Relaxed structures: MgZnO2

In MgZnO2, every Mg atom was replaced by Ge or Sn. Each began in the structure of MgZnO2, and the atoms and the lattice relaxed within its symmetry.

GeZnO2 (R-3m), unstable to distortion according to a learned potential, relaxed in r2SCAN:
{"group": "R-3m", "cell": {"a": 3.151, "c": 31.852}, "sites": [["Ge", "6c", 0, 0, 0.3793], ["O", "3a", 0, 0, 0], ["O", "3b", 0, 0, 0.5], ["O", "6c", 0, 0, 0.2405], ["Zn", "6c", 0, 0, 0.1293]]}

GeZnO2 (R-3m), unstable to distortion according to a learned potential, relaxed in PBEsol:
{"group": "R-3m", "cell": {"a": 3.141, "c": 31.718}, "sites": [["Ge", "6c", 0, 0, 0.3793], ["O", "3a", 0, 0, 0], ["O", "3b", 0, 0, 0.5], ["O", "6c", 0, 0, 0.2407], ["Zn", "6c", 0, 0, 0.1292]]}

SnZnO2 (R-3m), unstable to distortion according to a learned potential, relaxed in r2SCAN:
{"group": "R-3m", "cell": {"a": 3.178, "c": 34.233}, "sites": [["O", "3a", 0, 0, 0], ["O", "3b", 0, 0, 0.5], ["O", "6c", 0, 0, 0.2345], ["Sn", "6c", 0, 0, 0.3821], ["Zn", "6c", 0, 0, 0.1321]]}

SnZnO2 (R-3m), unstable to distortion according to a learned potential, relaxed in PBEsol:
{"group": "R-3m", "cell": {"a": 3.183, "c": 33.93}, "sites": [["O", "3a", 0, 0, 0], ["O", "3b", 0, 0, 0.5], ["O", "6c", 0, 0, 0.2346], ["Sn", "6c", 0, 0, 0.382], ["Zn", "6c", 0, 0, 0.132]]}
